Relaxed structures: TiNb2Ga

In TiNb2Ga, every Nb atom was replaced by Mo, Hf or W. Each began in the structure of TiNb2Ga, and the atoms and the lattice relaxed within its symmetry.

TiNb2Ga (P4/mmm), relaxed in PBEsol (our DFT code):
{"group": "P4/mmm", "cell": {"a": 3.859, "c": 4.393}, "sites": [["Ga", "1c", 0.5, 0.5, 0], ["Nb", "2e", 0, 0.5, 0.5], ["Ti", "1a", 0, 0, 0]]}

TiNb2Ga (P4/mmm), relaxed in r2SCAN+SOC (our DFT code):
{"group": "P4/mmm", "cell": {"a": 3.888, "c": 4.439}, "sites": [["Ga", "1c", 0.5, 0.5, 0], ["Nb", "2e", 0, 0.5, 0.5], ["Ti", "1a", 0, 0, 0]]}

TiNb2Ga (P4/mmm), relaxed in r2SCAN-L (VASP):
{"group": "P4/mmm", "cell": {"a": 3.896, "c": 4.436}, "sites": [["Ga", "1c", 0.5, 0.5, 0], ["Nb", "2e", 0, 0.5, 0.5], ["Ti", "1a", 0, 0, 0]]}

TiMo2Ga (P4/mmm), relaxed in PBEsol (our DFT code):
{"group": "P4/mmm", "cell": {"a": 3.769, "c": 4.223}, "sites": [["Ga", "1c", 0.5, 0.5, 0], ["Mo", "2e", 0, 0.5, 0.5], ["Ti", "1a", 0, 0, 0]]}

TiMo2Ga (P4/mmm), relaxed in r2SCAN+SOC (our DFT code):
{"group": "P4/mmm", "cell": {"a": 3.792, "c": 4.263}, "sites": [["Ga", "1c", 0.5, 0.5, 0], ["Mo", "2e", 0, 0.5, 0.5], ["Ti", "1a", 0, 0, 0]]}

TiMo2Ga (P4/mmm), relaxed in r2SCAN-L (VASP):
{"group": "P4/mmm", "cell": {"a": 3.806, "c": 4.262}, "sites": [["Ga", "1c", 0.5, 0.5, 0], ["Mo", "2e", 0, 0.5, 0.5], ["Ti", "1a", 0, 0, 0]]}

TiHf2Ga (P4/mmm), relaxed in PBEsol (our DFT code):
{"group": "P4/mmm", "cell": {"a": 4.2, "c": 4.097}, "sites": [["Ga", "1c", 0.5, 0.5, 0], ["Hf", "2e", 0, 0.5, 0.5], ["Ti", "1a", 0, 0, 0]]}

TiHf2Ga (P4/mmm), relaxed in r2SCAN+SOC (our DFT code):
{"group": "P4/mmm", "cell": {"a": 4.246, "c": 4.114}, "sites": [["Ga", "1c", 0.5, 0.5, 0], ["Hf", "2e", 0, 0.5, 0.5], ["Ti", "1a", 0, 0, 0]]}

TiHf2Ga (P4/mmm), relaxed in r2SCAN-L (VASP):
{"group": "P4/mmm", "cell": {"a": 4.253, "c": 4.117}, "sites": [["Ga", "1c", 0.5, 0.5, 0], ["Hf", "2e", 0, 0.5, 0.5], ["Ti", "1a", 0, 0, 0]]}

TiW2Ga (P4/mmm), unstable to distortion according to a learned potential, relaxed in r2SCAN (our DFT code):
{"group": "P4/mmm", "cell": {"a": 3.801, "c": 4.294}, "sites": [["Ga", "1c", 0.5, 0.5, 0], ["Ti", "1a", 0, 0, 0], ["W", "2e", 0, 0.5, 0.5]]}

TiW2Ga (P4/mmm), unstable to distortion according to a learned potential, relaxed in PBEsol (our DFT code):
{"group": "P4/mmm", "cell": {"a": 3.783, "c": 4.26}, "sites": [["Ga", "1c", 0.5, 0.5, 0], ["Ti", "1a", 0, 0, 0], ["W", "2e", 0, 0.5, 0.5]]}

TiW2Ga (P4/mmm), unstable to distortion according to a learned potential, relaxed in r2SCAN+SOC (our DFT code):
{"group": "P4/mmm", "cell": {"a": 3.806, "c": 4.285}, "sites": [["Ga", "1c", 0.5, 0.5, 0], ["Ti", "1a", 0, 0, 0], ["W", "2e", 0, 0.5, 0.5]]}

TiW2Ga (P4/mmm), unstable to distortion according to a learned potential, relaxed in r2SCAN-L (VASP):
{"group": "P4/mmm", "cell": {"a": 3.819, "c": 4.293}, "sites": [["Ga", "1c", 0.5, 0.5, 0], ["Ti", "1a", 0, 0, 0], ["W", "2e", 0, 0.5, 0.5]]}

TiHf2Ga (P4/mmm), held on the lattice of TiNb2Ga, relaxed in r2SCAN (our DFT code):
{"group": "P4/mmm", "cell": {"a": 3.888, "c": 4.439}, "sites": [["Ga", "1c", 0.5, 0.5, 0], ["Hf", "2e", 0, 0.5, 0.5], ["Ti", "1a", 0, 0, 0]]}

TiHf2Ga (P4/mmm), held on the lattice of TiNb2Ga, relaxed in PBEsol (our DFT code):
{"group": "P4/mmm", "cell": {"a": 3.859, "c": 4.392}, "sites": [["Ga", "1c", 0.5, 0.5, 0], ["Hf", "2e", 0, 0.5, 0.5], ["Ti", "1a", 0, 0, 0]]}

TiHf2Ga (P4/mmm), held on the lattice of TiNb2Ga, relaxed in r2SCAN+SOC (our DFT code):
{"group": "P4/mmm", "cell": {"a": 3.887, "c": 4.44}, "sites": [["Ga", "1c", 0.5, 0.5, 0], ["Hf", "2e", 0, 0.5, 0.5], ["Ti", "1a", 0, 0, 0]]}

TiHf2Ga (P4/mmm), held on the lattice of TiNb2Ga, relaxed in r2SCAN-L (VASP):
{"group": "P4/mmm", "cell": {"a": 3.896, "c": 4.436}, "sites": [["Ga", "1c", 0.5, 0.5, 0], ["Hf", "2e", 0, 0.5, 0.5], ["Ti", "1a", 0, 0, 0]]}
